Relaxed structures: TaCrP8

Biaxial strain was applied to TaCrP8 in the (001) plane. Positive strain is tensile. Indices refer to the conventional cell of the ordered crystal (C2). The atoms and the rest of the lattice relaxed, so that the only stress is the imposed one.

TaCrP8 (C2), -2% biaxial strain in the (001) plane, relaxed in PBEsol (VASP):
{"group": "C2", "cell": {"a": 5.161, "b": 10.791, "c": 5.837, "beta": 110.29}, "sites": [["Cr", "2a", 0, 0.9374, 0], ["P", "4c", 0.2201, 0.4032, 0.588], ["P", "4c", 0.2228, 0.7237, 0.5661], ["P", "4c", 0.2255, 0.5915, 0.0646], ["P", "4c", 0.2295, 0.2845, 0.0596], ["Ta", "2b", 0, 0.0569, 0.5]]}

TaCrP8 (C2), -1% biaxial strain in the (001) plane, relaxed in PBEsol (VASP):
{"group": "C2", "cell": {"a": 5.213, "b": 10.902, "c": 5.82, "beta": 110.47}, "sites": [["Cr", "2a", 0, 0.9372, 0], ["P", "4c", 0.2205, 0.4037, 0.5854], ["P", "4c", 0.2223, 0.7238, 0.5646], ["P", "4c", 0.2251, 0.5913, 0.0631], ["P", "4c", 0.2291, 0.2839, 0.0592], ["Ta", "2b", 0, 0.0571, 0.5]]}

TaCrP8 (C2), +1% biaxial strain in the (001) plane, relaxed in PBEsol (VASP):
{"group": "C2", "cell": {"a": 5.319, "b": 11.122, "c": 5.791, "beta": 110.85}, "sites": [["Cr", "2a", 0, 0.9371, 0], ["P", "4c", 0.2212, 0.4046, 0.5812], ["P", "4c", 0.2214, 0.7243, 0.5617], ["P", "4c", 0.2246, 0.5912, 0.0604], ["P", "4c", 0.2281, 0.2828, 0.0585], ["Ta", "2b", 0, 0.0573, 0.5]]}

TaCrP8 (C2), +2% biaxial strain in the (001) plane, relaxed in PBEsol (VASP):
{"group": "C2", "cell": {"a": 5.371, "b": 11.232, "c": 5.782, "beta": 111.06}, "sites": [["Cr", "2a", 0, 0.937, 0], ["P", "4c", 0.221, 0.7247, 0.5605], ["P", "4c", 0.2216, 0.4051, 0.5794], ["P", "4c", 0.2243, 0.591, 0.0594], ["P", "4c", 0.2276, 0.282, 0.0582], ["Ta", "2b", 0, 0.0574, 0.5]]}

TaCrP8 (C2), +2% biaxial strain in the (001) plane, other dimensions held, relaxed in PBEsol (VASP):
{"group": "C2", "cell": {"a": 5.371, "b": 11.232, "c": 5.82, "beta": 111.03}, "sites": [["Cr", "2a", 0, 0.9367, 0], ["P", "4c", 0.2212, 0.7251, 0.5613], ["P", "4c", 0.2219, 0.4054, 0.5797], ["P", "4c", 0.2247, 0.5907, 0.0602], ["P", "4c", 0.2278, 0.2816, 0.0585], ["Ta", "2b", 0, 0.0579, 0.5]]}
